Relaxed structures from a DFT study of La on B's site in BN (P63/mmc)

They can include metastable forms and reference structures, such as a clean host or a free molecule. Learned potentials proposed many of the starting structures, and made any amorphous part.

A periodic cell (B99LaN100, charge +2, atomic moments summing to 1.5 μB), relaxed in r2SCAN+rVV10:
200
Lattice="12.5026 0 0 6.2513 10.8276 0 0 0 13.0573" pbc="T T T"
N 12.503 3.019 1.229
N 1.349 0.665 1.34
N 11.148 0.661 1.279
B 9.953 1.445 1.284
B 2.545 1.45 1.315
B 11.223 3.654 1.264
B 13.783 3.652 1.26
B 7.517 10.063 1.325
B 17.483 10.063 1.29
N 2.51 2.895 1.379
N 9.995 2.892 1.389
N 13.761 5.078 1.443
N 6.249 9.371 1.389
N 3.771 0.72 1.491
N 8.725 0.718 1.46
B 3.762 3.617 1.544
N 11.241 5.078 1.456
B 12.502 5.79 1.498
B 6.25 7.926 1.546
N 8.763 9.366 1.496
N 16.236 9.364 1.452
B 10.01 10.1 1.539
B 14.989 10.098 1.503
N 6.249 0.721 1.645
B 7.487 1.449 1.589
B 5.012 1.451 1.598
N 5.001 2.89 1.627
N 7.501 2.889 1.631
B 8.741 3.615 1.559
N 3.752 5.054 1.603
N 8.749 5.052 1.63
B 5.003 5.773 1.639
B 9.989 5.784 1.587
B 15.014 5.785 1.564
N 5 7.216 1.603
N 7.499 7.216 1.625
N 10.001 7.219 1.647
N 12.501 7.221 1.612
N 15 7.219 1.616
B 8.751 7.927 1.599
B 11.25 7.94 1.631
B 13.751 7.94 1.612
B 16.25 7.926 1.565
N 11.251 9.384 1.633
N 13.748 9.383 1.611
B 12.5 10.106 1.629
B 6.251 3.614 1.657
N 6.25 5.053 1.673
B 7.497 5.772 1.656
La 12.442 1.514 3.011
B 6.252 0.721 4.912
N 4.996 1.444 4.935
N 7.507 1.443 4.938
B 5.002 2.887 4.949
B 7.502 2.887 4.95
N 6.252 3.608 4.914
B 6.252 5.054 4.917
N 5 5.776 4.918
N 7.504 5.776 4.913
N 10.007 5.772 4.942
N 15 5.772 4.947
B 7.503 7.219 4.946
B 10.004 7.221 4.913
B 12.503 7.222 4.914
B 15.002 7.221 4.92
N 8.751 7.946 4.934
N 11.252 7.941 4.891
N 13.753 7.941 4.897
N 16.255 7.946 4.941
B 11.254 9.384 4.905
B 13.751 9.384 4.91
N 12.503 10.107 4.889
B 3.756 0.719 5.02
B 8.747 0.718 5.027
N 3.746 3.607 4.998
N 8.758 3.607 4.998
B 3.751 5.055 4.955
B 8.753 5.055 4.951
B 11.254 5.062 5.037
B 13.753 5.062 5.04
N 12.503 5.773 4.984
B 5 7.219 4.951
N 6.252 7.947 4.992
B 8.758 9.382 5.02
B 16.247 9.382 5.029
N 9.999 10.109 4.964
N 15.007 10.109 4.972
B 6.252 9.373 5.149
N 2.491 1.442 5.179
N 10.013 1.441 5.186
B 2.512 2.894 5.157
B 9.992 2.894 5.16
N 11.261 3.603 5.197
N 13.746 3.604 5.2
N 7.499 10.115 5.179
N 17.506 10.115 5.189
B 1.277 0.707 5.434
B 11.228 0.705 5.451
B 12.505 2.918 5.464
N 12.504 1.443 5.568
N 3.751 0.724 8.232
N 6.251 0.723 8.182
N 8.75 0.722 8.232
B 5.003 1.446 8.205
B 7.499 1.445 8.207
N 5.001 2.889 8.199
N 7.501 2.888 8.198
B 3.753 3.612 8.226
B 6.251 3.611 8.191
B 8.748 3.612 8.225
N 3.75 5.054 8.202
N 6.251 5.054 8.183
N 8.751 5.054 8.202
N 11.251 5.055 8.239
N 13.752 5.055 8.238
B 5.001 5.775 8.193
B 7.5 5.776 8.192
B 9.999 5.778 8.211
B 12.502 5.779 8.227
B 15.004 5.777 8.211
N 5.001 7.219 8.199
N 7.502 7.22 8.198
N 10.002 7.22 8.188
N 12.502 7.22 8.185
N 15.002 7.219 8.189
B 6.251 7.938 8.223
B 8.752 7.94 8.208
B 11.252 7.942 8.185
B 13.752 7.941 8.185
B 16.253 7.939 8.207
N 8.752 9.385 8.234
N 11.252 9.386 8.179
N 13.752 9.385 8.179
N 16.252 9.384 8.23
B 10.004 10.106 8.219
B 12.502 10.107 8.18
B 15 10.105 8.218
N 1.251 0.723 8.308
N 11.25 0.722 8.304
B 2.505 1.446 8.284
B 9.996 1.445 8.283
B 12.502 1.445 8.333
N 2.501 2.89 8.265
N 10 2.889 8.265
N 12.502 2.891 8.307
B 11.248 3.615 8.287
B 13.755 3.615 8.287
N 6.251 9.385 8.261
B 7.503 10.103 8.283
B 17.501 10.102 8.281
B 1.25 0.724 11.378
B 3.755 0.722 11.403
B 6.253 0.722 11.416
B 8.751 0.722 11.392
B 11.257 0.723 11.372
N 2.503 1.444 11.394
N 5.003 1.444 11.416
N 7.503 1.444 11.411
N 10.003 1.444 11.387
N 12.504 1.444 11.35
B 2.505 2.889 11.38
B 5.004 2.888 11.412
B 7.502 2.888 11.414
B 10.001 2.889 11.383
B 12.504 2.885 11.369
N 3.754 3.61 11.398
N 6.253 3.609 11.43
N 8.752 3.61 11.41
N 11.252 3.61 11.385
N 13.756 3.61 11.379
B 3.755 5.054 11.4
B 6.254 5.053 11.427
B 8.752 5.054 11.418
B 11.253 5.056 11.393
B 13.756 5.055 11.384
N 5.004 5.774 11.419
N 7.504 5.775 11.432
N 10.003 5.775 11.415
N 12.505 5.775 11.399
N 15.006 5.774 11.396
B 5.004 7.217 11.403
B 7.504 7.217 11.418
B 10.004 7.218 11.421
B 12.505 7.219 11.413
B 15.006 7.218 11.399
N 6.254 7.939 11.405
N 8.754 7.94 11.424
N 11.254 7.94 11.431
N 13.756 7.94 11.415
N 16.256 7.94 11.398
B 6.254 9.381 11.386
B 8.755 9.383 11.408
B 11.255 9.384 11.425
B 13.755 9.383 11.411
B 16.255 9.382 11.387
N 7.503 10.106 11.399
N 10.004 10.106 11.417
N 12.505 10.106 11.426
N 15.006 10.106 11.398
N 17.506 10.105 11.384

A periodic cell (B99LaN100, charge -2, atomic moments summing to 1.1 μB), relaxed in r2SCAN+rVV10:
200
Lattice="12.5026 0 0 6.2513 10.8276 0 0 0 13.0573" pbc="T T T"
La 12.507 1.966 0.399
N 6.256 5.041 1.641
B 5.004 5.764 1.645
B 7.506 5.764 1.637
N 5.004 7.204 1.618
N 7.505 7.205 1.609
N 10.009 7.204 1.601
N 12.507 7.211 1.621
N 15.005 7.205 1.611
B 6.254 7.946 1.616
B 8.76 7.926 1.625
B 11.256 7.93 1.609
B 13.757 7.929 1.615
B 16.254 7.927 1.634
N 6.257 9.379 1.64
N 11.261 9.369 1.624
N 13.752 9.368 1.628
B 12.506 10.092 1.64
N 6.255 0.708 1.667
B 5.014 1.43 1.732
B 7.497 1.43 1.725
N 5.001 2.878 1.712
N 7.51 2.878 1.703
B 6.256 3.597 1.672
N 3.753 5.042 1.704
N 8.757 5.04 1.689
B 10.005 5.768 1.678
B 15.008 5.768 1.689
N 8.773 9.353 1.688
N 16.241 9.354 1.694
B 7.526 10.114 1.71
B 10.011 10.092 1.703
B 15.002 10.091 1.702
B 17.489 10.114 1.71
N 1.341 0.681 1.789
N 3.791 0.706 1.808
N 8.72 0.705 1.796
N 11.172 0.68 1.784
B 3.74 3.595 1.794
B 8.772 3.594 1.781
N 11.25 5.067 1.808
N 13.763 5.065 1.817
B 12.506 5.779 1.763
B 2.519 1.403 1.911
B 9.992 1.402 1.899
N 2.492 2.888 1.995
N 10.02 2.885 1.98
B 11.258 3.668 2.207
B 13.755 3.67 2.224
N 12.504 3.121 2.723
B 12.503 2.897 4.354
B 1.231 0.733 4.829
B 11.271 0.733 4.827
N 12.502 1.435 4.753
N 11.235 3.618 4.843
N 13.77 3.619 4.846
B 3.742 0.731 4.917
B 6.251 0.729 4.929
B 8.76 0.731 4.912
N 2.5 1.448 4.895
N 5.001 1.449 4.945
N 7.501 1.45 4.941
N 10.002 1.448 4.887
B 2.492 2.898 4.916
B 10.01 2.897 4.908
B 11.248 5.04 4.915
B 13.757 5.04 4.92
B 6.251 5.059 4.947
N 5.003 5.781 4.949
N 7.499 5.78 4.944
N 12.502 5.776 4.907
B 5.002 7.224 4.929
B 7.5 7.224 4.926
B 10 7.221 4.938
B 12.502 7.214 4.915
B 15.004 7.222 4.943
N 6.251 7.942 4.918
N 8.751 7.945 4.931
N 11.252 7.944 4.92
N 13.752 7.944 4.921
N 16.254 7.945 4.933
B 6.251 9.392 4.899
B 8.746 9.392 4.915
B 11.25 9.389 4.913
B 13.754 9.389 4.912
B 16.258 9.392 4.914
N 7.5 10.106 4.908
N 10.002 10.11 4.92
N 12.502 10.111 4.912
N 15.002 10.11 4.917
N 17.504 10.106 4.906
B 4.999 2.894 4.964
B 7.503 2.894 4.957
N 3.756 3.616 4.99
N 6.251 3.615 4.959
N 8.746 3.616 4.98
B 3.751 5.057 4.972
B 8.751 5.057 4.962
N 9.998 5.782 4.968
N 15.007 5.782 4.976
N 1.256 0.711 8.034
N 11.255 0.711 8.031
B 12.506 1.435 8.009
N 12.508 2.88 7.997
B 11.26 3.597 8.031
B 13.755 3.597 8.037
N 3.756 0.711 8.115
N 8.755 0.712 8.11
B 2.502 1.433 8.07
B 5.004 1.433 8.142
B 7.507 1.433 8.139
B 10.009 1.433 8.067
N 2.505 2.877 8.077
N 10.007 2.878 8.071
B 3.753 3.598 8.126
B 8.759 3.598 8.121
N 3.756 5.043 8.149
N 8.758 5.043 8.143
N 11.259 5.044 8.083
N 13.759 5.044 8.088
B 10.01 5.764 8.123
B 12.509 5.764 8.097
B 15.007 5.764 8.127
N 10.009 7.209 8.146
N 12.508 7.209 8.136
N 15.008 7.209 8.148
B 6.257 7.933 8.138
B 8.758 7.932 8.142
B 11.259 7.931 8.143
B 13.758 7.931 8.143
B 16.258 7.932 8.142
N 6.256 9.374 8.099
N 8.757 9.374 8.119
N 11.257 9.374 8.147
N 13.757 9.374 8.145
N 16.257 9.374 8.117
B 7.506 10.099 8.083
B 10.006 10.096 8.125
B 12.507 10.095 8.148
B 15.008 10.096 8.123
B 17.509 10.099 8.082
N 6.255 0.712 8.152
N 5.006 2.877 8.154
N 7.507 2.877 8.15
B 6.256 3.599 8.164
N 6.257 5.043 8.171
B 5.005 5.766 8.162
B 7.508 5.765 8.16
N 5.007 7.209 8.154
N 7.508 7.209 8.153
N 12.501 1.442 10.906
B 12.501 2.885 10.957
B 1.235 0.729 11.219
B 11.265 0.73 11.229
N 2.512 1.456 11.235
N 9.985 1.456 11.23
B 2.511 2.893 11.239
B 9.987 2.892 11.233
N 11.244 3.614 11.164
N 13.758 3.615 11.166
B 8.752 0.731 11.347
B 11.249 5.05 11.308
B 13.752 5.05 11.312
N 12.5 5.777 11.337
B 6.249 9.378 11.295
N 7.498 10.092 11.26
N 17.502 10.092 11.265
B 3.746 0.731 11.352
B 6.249 0.728 11.433
N 5 1.45 11.415
N 7.497 1.45 11.409
B 5 2.892 11.418
B 7.498 2.891 11.413
N 3.753 3.616 11.366
N 6.249 3.614 11.446
N 8.745 3.616 11.357
B 3.749 5.057 11.407
B 6.249 5.056 11.446
B 8.749 5.056 11.4
N 4.998 5.776 11.441
N 7.499 5.776 11.436
N 10 5.775 11.395
N 15 5.775 11.402
B 4.999 7.22 11.417
B 7.499 7.22 11.414
B 9.999 7.22 11.421
B 12.501 7.22 11.406
B 15.001 7.221 11.424
N 6.249 7.933 11.377
N 8.75 7.939 11.409
N 11.25 7.943 11.426
N 13.75 7.944 11.427
N 16.251 7.939 11.411
B 8.74 9.388 11.357
B 11.246 9.391 11.428
B 13.755 9.391 11.428
B 16.261 9.388 11.36
N 9.999 10.111 11.387
N 12.5 10.111 11.434
N 15.002 10.111 11.385

A periodic cell (B99LaN100, charge -1, atomic moments summing to 0.5 μB), relaxed in r2SCAN+rVV10:
200
Lattice="12.5026 0 0 6.2513 10.8276 0 0 0 13.0573" pbc="T T T"
La 12.608 1.544 0.497
N 6.272 0.732 1.594
B 7.512 1.453 1.642
N 7.522 2.9 1.619
B 6.27 3.619 1.609
N 6.27 5.063 1.588
N 8.77 5.063 1.614
B 5.02 5.786 1.608
B 7.52 5.785 1.591
B 10.016 5.798 1.639
N 5.022 7.229 1.613
N 7.521 7.228 1.605
N 10.024 7.231 1.573
N 12.522 7.239 1.597
N 15.021 7.232 1.595
B 8.779 7.941 1.627
B 16.267 7.945 1.637
B 11.273 7.953 1.584
B 13.771 7.954 1.591
N 11.279 9.392 1.593
N 13.766 9.392 1.589
B 12.523 10.116 1.59
N 8.732 0.726 1.74
B 5.034 1.453 1.673
N 5.018 2.9 1.654
B 3.758 3.615 1.728
B 8.784 3.614 1.667
N 3.77 5.064 1.658
B 12.522 5.805 1.728
B 15.027 5.799 1.676
B 6.272 7.963 1.651
N 8.801 9.36 1.745
N 16.248 9.366 1.73
B 10.035 10.109 1.714
B 15.013 10.111 1.687
N 3.816 0.725 1.794
N 10.03 2.899 1.809
N 11.257 5.109 1.767
N 13.787 5.109 1.804
N 6.274 9.4 1.778
B 9.995 1.422 1.891
N 2.515 2.898 1.903
B 7.566 10.098 1.924
B 17.484 10.11 1.873
N 11.162 0.668 2.011
B 2.559 1.418 1.993
B 11.28 3.675 1.974
B 13.759 3.677 2.023
N 1.398 0.651 2.117
N 12.515 3.059 2.19
B 1.241 0.722 4.929
B 3.744 0.721 4.937
B 6.247 0.72 4.905
B 8.75 0.721 4.911
B 11.253 0.722 4.914
N 4.997 1.442 4.928
N 7.497 1.441 4.912
N 9.996 1.442 4.941
B 4.996 2.885 4.926
B 7.498 2.885 4.911
B 9.999 2.884 4.942
B 12.498 2.879 4.934
N 6.247 3.607 4.91
N 8.746 3.607 4.927
B 3.747 5.05 4.93
B 8.747 5.05 4.913
B 11.247 5.047 4.941
B 6.247 5.05 4.902
N 4.997 5.772 4.91
N 7.496 5.772 4.902
N 9.996 5.772 4.923
N 12.498 5.772 4.938
N 14.999 5.772 4.937
B 4.997 7.216 4.907
B 7.496 7.216 4.905
B 9.996 7.215 4.905
B 12.498 7.214 4.904
B 14.999 7.215 4.909
N 6.247 7.936 4.916
N 8.747 7.937 4.912
N 11.247 7.937 4.897
N 13.748 7.937 4.898
N 16.249 7.937 4.91
B 6.247 9.383 4.928
B 8.744 9.383 4.923
B 11.246 9.382 4.898
B 13.75 9.382 4.891
B 16.252 9.383 4.91
N 9.997 10.103 4.924
N 12.498 10.103 4.893
N 14.998 10.103 4.906
N 17.499 10.101 4.935
N 2.498 1.442 4.973
N 12.498 1.44 4.97
B 2.495 2.884 4.967
N 3.748 3.608 4.953
N 11.245 3.608 4.972
N 13.751 3.608 4.987
B 13.749 5.047 4.951
N 7.497 10.101 4.952
B 12.52 1.45 8.049
N 1.272 0.729 8.054
N 3.772 0.73 8.108
N 6.272 0.73 8.134
N 8.772 0.729 8.103
N 11.272 0.73 8.052
B 2.52 1.451 8.075
B 5.022 1.452 8.126
B 7.524 1.451 8.124
B 10.023 1.451 8.083
N 2.52 2.896 8.094
N 5.021 2.896 8.136
N 7.522 2.896 8.133
N 10.022 2.896 8.09
N 12.522 2.897 8.056
B 3.77 3.617 8.121
B 6.272 3.617 8.14
B 8.773 3.617 8.117
B 11.271 3.618 8.073
B 13.771 3.618 8.076
N 3.77 5.061 8.136
N 6.27 5.061 8.145
N 8.771 5.062 8.13
N 11.271 5.063 8.105
N 13.772 5.062 8.109
B 5.02 5.784 8.138
B 7.521 5.783 8.136
B 10.021 5.784 8.121
B 12.521 5.784 8.112
B 15.022 5.784 8.126
N 5.021 7.227 8.129
N 7.521 7.227 8.128
N 10.022 7.228 8.131
N 12.522 7.228 8.132
N 15.022 7.227 8.132
B 8.771 7.949 8.12
B 11.272 7.949 8.131
B 13.772 7.949 8.131
B 6.27 7.95 8.114
B 16.272 7.95 8.122
N 6.272 9.392 8.087
N 8.774 9.392 8.103
N 11.273 9.393 8.132
N 13.773 9.392 8.128
N 16.273 9.392 8.102
B 7.522 10.113 8.071
B 10.023 10.114 8.111
B 12.524 10.114 8.131
B 15.024 10.114 8.11
B 17.523 10.116 8.081
N 12.505 1.444 10.889
B 1.254 0.719 11.006
B 12.504 2.89 10.994
B 11.255 0.722 11.243
N 2.496 1.443 11.186
N 9.977 1.449 11.195
B 2.504 2.889 11.228
B 9.982 2.878 11.219
N 11.25 3.601 11.18
N 13.75 3.605 11.178
B 6.234 9.371 11.228
N 7.494 10.107 11.19
N 17.496 10.08 11.201
B 3.747 0.718 11.319
B 8.746 0.724 11.303
N 8.742 3.609 11.326
B 11.248 5.045 11.308
B 13.748 5.052 11.31
N 12.498 5.768 11.341
N 6.247 7.931 11.33
B 8.743 9.383 11.316
B 16.253 9.377 11.305
N 9.994 10.104 11.348
N 14.997 10.102 11.342
B 6.245 0.719 11.399
N 4.991 1.441 11.388
N 7.49 1.442 11.367
B 4.996 2.884 11.393
B 7.494 2.884 11.376
N 3.745 3.605 11.355
N 6.244 3.606 11.413
B 3.746 5.049 11.39
B 6.246 5.049 11.415
B 8.746 5.049 11.374
N 4.995 5.769 11.411
N 7.497 5.771 11.403
N 9.999 5.769 11.374
N 14.996 5.767 11.383
B 4.995 7.213 11.377
B 7.496 7.214 11.376
B 9.997 7.215 11.399
B 12.498 7.215 11.396
B 14.998 7.214 11.396
N 8.746 7.939 11.377
N 11.246 7.936 11.405
N 13.747 7.935 11.4
N 16.247 7.93 11.366
B 11.248 9.381 11.399
B 13.752 9.383 11.394
N 12.496 10.103 11.403

A periodic cell (B99LaN100, charge +1, atomic moments summing to 0.8 μB), relaxed in r2SCAN+rVV10:
200
Lattice="12.5026 0 0 6.2513 10.8276 0 0 0 13.0573" pbc="T T T"
N 1.344 0.634 1.215
N 11.114 0.647 1.166
B 17.5 10.056 1.243
B 2.527 1.412 1.31
B 9.953 1.472 1.263
N 12.47 3.01 1.261
B 13.735 3.649 1.326
B 11.24 3.675 1.335
B 7.555 10.065 1.3
N 9.99 2.908 1.401
N 6.262 9.37 1.374
N 16.245 9.369 1.445
N 3.782 0.711 1.462
N 8.732 0.727 1.465
N 2.473 2.873 1.459
N 11.235 5.1 1.496
N 13.757 5.088 1.453
B 12.501 5.798 1.519
B 6.252 7.928 1.54
N 8.783 9.347 1.482
B 10.02 10.095 1.521
B 14.999 10.107 1.496
N 6.255 0.725 1.639
B 5.008 1.444 1.58
B 7.49 1.454 1.589
N 4.988 2.887 1.624
N 7.493 2.894 1.622
B 3.732 3.601 1.575
B 6.238 3.611 1.649
B 8.738 3.622 1.564
N 3.741 5.046 1.606
N 8.744 5.059 1.64
B 4.993 5.768 1.631
B 9.99 5.792 1.603
B 15.004 5.786 1.558
N 5 7.214 1.593
N 7.499 7.214 1.626
N 12.508 7.233 1.623
N 15.005 7.224 1.606
B 8.759 7.924 1.597
B 11.257 7.945 1.64
B 13.757 7.947 1.61
B 16.254 7.93 1.559
N 11.265 9.385 1.633
N 13.759 9.39 1.607
B 12.509 10.11 1.626
N 6.242 5.052 1.666
B 7.492 5.773 1.657
N 10.005 7.223 1.659
La 12.566 1.46 2.861
B 6.252 0.721 4.896
N 4.998 1.443 4.923
N 7.507 1.444 4.917
B 5.003 2.887 4.93
B 7.502 2.888 4.924
N 6.252 3.609 4.898
B 3.751 5.055 4.934
B 6.252 5.054 4.9
B 8.754 5.055 4.927
N 5 5.776 4.903
N 7.504 5.776 4.898
N 10.006 5.773 4.924
N 15.001 5.773 4.929
B 5.001 7.219 4.93
B 7.505 7.219 4.929
B 10.005 7.22 4.9
B 12.504 7.221 4.899
B 15.002 7.22 4.902
N 8.752 7.945 4.925
N 11.253 7.941 4.884
N 13.754 7.941 4.885
N 16.255 7.946 4.922
B 11.255 9.384 4.896
B 13.753 9.384 4.894
N 12.504 10.107 4.881
N 15.008 10.108 4.948
B 3.756 0.719 5.006
B 8.749 0.719 4.995
N 3.748 3.608 4.978
N 8.758 3.608 4.967
B 11.254 5.06 5.008
B 13.753 5.059 5.009
N 12.504 5.773 4.962
N 6.253 7.946 4.972
B 8.759 9.383 5.009
B 16.25 9.383 4.998
N 10 10.108 4.959
N 10.01 1.443 5.141
B 2.51 2.894 5.122
B 9.995 2.894 5.112
B 6.253 9.374 5.117
N 17.507 10.115 5.142
N 2.493 1.442 5.156
N 11.258 3.607 5.159
N 13.748 3.604 5.157
N 7.501 10.113 5.161
B 1.272 0.709 5.39
B 11.233 0.712 5.367
B 12.502 2.913 5.383
N 12.503 1.445 5.501
N 3.753 0.727 8.211
N 6.254 0.724 8.165
N 8.754 0.724 8.204
B 5.005 1.446 8.188
B 7.503 1.446 8.184
N 2.505 2.893 8.245
N 5.005 2.89 8.184
N 7.504 2.889 8.177
N 10.002 2.892 8.236
B 3.757 3.614 8.21
B 6.254 3.613 8.175
B 8.751 3.615 8.201
N 3.754 5.056 8.188
N 6.254 5.056 8.168
N 8.754 5.058 8.18
N 11.253 5.057 8.217
N 13.755 5.057 8.219
B 5.005 5.778 8.178
B 7.503 5.779 8.174
B 10.003 5.78 8.19
B 12.504 5.779 8.208
B 15.007 5.778 8.196
N 5.004 7.222 8.181
N 7.506 7.223 8.178
N 10.004 7.223 8.17
N 12.504 7.221 8.169
N 15.005 7.221 8.172
B 6.255 7.94 8.202
B 8.755 7.945 8.188
B 11.255 7.944 8.169
B 13.754 7.942 8.169
B 16.255 7.94 8.188
N 6.254 9.386 8.234
N 8.755 9.389 8.21
N 11.255 9.388 8.163
N 13.755 9.386 8.161
N 16.256 9.385 8.205
B 10.007 10.11 8.2
B 12.505 10.108 8.163
B 15.004 10.107 8.195
N 1.254 0.726 8.277
N 11.252 0.724 8.275
B 2.506 1.449 8.261
B 10 1.448 8.253
B 12.503 1.447 8.303
N 12.504 2.893 8.281
B 11.252 3.615 8.26
B 13.757 3.615 8.264
B 7.504 10.107 8.256
B 17.504 10.105 8.253
B 11.258 0.724 11.341
N 10.003 1.445 11.35
N 12.504 1.443 11.323
B 6.256 9.382 11.348
N 7.504 10.104 11.348
N 17.506 10.104 11.342
B 1.25 0.723 11.359
B 3.753 0.722 11.381
B 6.253 0.722 11.401
B 8.753 0.722 11.368
N 2.503 1.444 11.36
N 5.004 1.444 11.398
N 7.503 1.444 11.392
B 2.503 2.887 11.37
B 5.004 2.888 11.403
B 7.503 2.888 11.399
B 10.004 2.889 11.363
B 12.504 2.884 11.365
N 3.753 3.609 11.395
N 6.254 3.609 11.416
N 8.753 3.61 11.39
N 11.253 3.61 11.361
N 13.755 3.609 11.366
B 3.754 5.052 11.398
B 6.253 5.053 11.414
B 8.754 5.054 11.404
B 11.255 5.053 11.384
B 13.756 5.052 11.383
N 5.003 5.774 11.407
N 7.503 5.774 11.415
N 10.004 5.775 11.402
N 12.505 5.775 11.389
N 15.006 5.774 11.39
B 5.004 7.217 11.385
B 7.504 7.217 11.395
B 10.004 7.218 11.407
B 12.505 7.218 11.405
B 15.006 7.217 11.391
N 6.254 7.939 11.374
N 8.754 7.94 11.395
N 11.255 7.94 11.414
N 13.756 7.94 11.402
N 16.256 7.94 11.378
B 8.755 9.383 11.377
B 11.255 9.383 11.406
B 13.755 9.383 11.397
B 16.256 9.383 11.361
N 10.005 10.105 11.387
N 12.505 10.105 11.408
N 15.005 10.106 11.374

A periodic cell (B47LaN48), relaxed in r2SCAN+rVV10:
96
Lattice="3.7508 -6.4965 6.5286 -7.5016 0 6.5286 -5.001 -8.662 0" pbc="T T T"
B -0.005 -2.896 1.617
B -3.725 -9.41 1.74
B -1.272 -5.068 1.744
N -1.26 -3.627 1.681
B -2.505 -2.897 1.722
N -2.522 -1.472 1.689
N -0.003 -1.456 1.657
B -1.274 -0.737 1.73
N -6.354 -7.998 1.798
N -3.647 -8.011 1.851
B -2.464 -7.268 1.929
N -3.754 -3.601 1.864
N -2.533 -5.782 1.977
B -3.744 -4.975 2.288
N -5.014 -5.55 2.718
B -5.011 -5.773 4.41
B -3.768 -12.269 4.748
N -2.504 -11.554 4.677
N 1.252 -5.054 4.744
B -2.514 -10.096 4.812
N -5.01 -7.23 4.789
N -5 -11.554 4.895
B -5.008 -10.104 4.913
N -8.763 -9.386 4.914
N -3.755 -9.391 4.899
N -1.26 -9.385 4.85
B -8.752 -7.945 4.87
B -6.242 -7.936 4.871
B -3.777 -7.933 4.855
B -1.267 -7.934 4.898
N -7.516 -7.22 4.895
N -2.508 -7.218 4.9
N -0.006 -7.217 4.891
B -7.508 -5.772 4.91
B -2.512 -5.769 4.933
B -0.01 -5.776 4.884
N -6.284 -5.047 4.856
N -3.738 -5.045 4.858
B -6.267 -3.622 4.915
B -3.752 -3.621 4.944
N -5.012 -2.89 4.911
B -5.004 -1.454 4.867
B -7.503 -10.106 4.966
N -6.256 -9.387 4.953
N -1.244 -5.052 4.975
B -1.255 -3.61 4.962
N -2.501 -2.886 5
La -1.22 -13.275 7.126
B -5.005 -7.227 8.029
N -5.015 -5.786 8.023
N -2.514 -5.788 8.05
B -3.763 -5.071 8.008
N -3.743 -3.631 8.049
N -6.238 -12.284 8.142
B -7.49 -11.564 8.083
N -7.49 -10.125 8.122
B -6.246 -9.399 8.118
N -6.242 -7.956 8.095
N -3.757 -7.948 8.053
B -2.509 -7.23 8.073
B -6.268 -5.066 8.06
B -1.269 -5.067 8.148
N -6.256 -3.625 8.086
B -4.995 -2.913 8.089
B -4.984 -11.561 8.246
N -9.98 -10.149 8.195
N -4.995 -10.12 8.17
B -8.74 -9.405 8.201
B -3.758 -9.381 8.175
N -1.263 -7.95 8.155
B -7.486 -7.234 8.182
B -0.011 -7.231 8.21
N -7.52 -5.789 8.153
B -1.257 -9.373 8.322
N -8.708 -7.963 8.311
N -0.045 -5.789 8.273
B -3.786 -13.755 8.411
N -2.517 -10.085 8.374
N -3.726 -12.272 8.471
B -2.523 -11.464 8.794
N -8.76 -13.72 10.97
B -8.764 -12.252 10.992
B -7.493 -14.458 11.094
B -5.027 -5.792 11.089
N -7.519 -11.552 11.209
N -6.272 -13.717 11.287
B -6.255 -12.269 11.293
B -7.516 -10.096 11.335
B -3.762 -7.95 11.314
N -5.011 -7.218 11.255
N -2.511 -7.221 11.261
N -5.027 -11.55 11.445
B -5.016 -10.105 11.437
N -6.267 -9.383 11.404
N -3.769 -9.378 11.449
B -6.267 -7.94 11.372
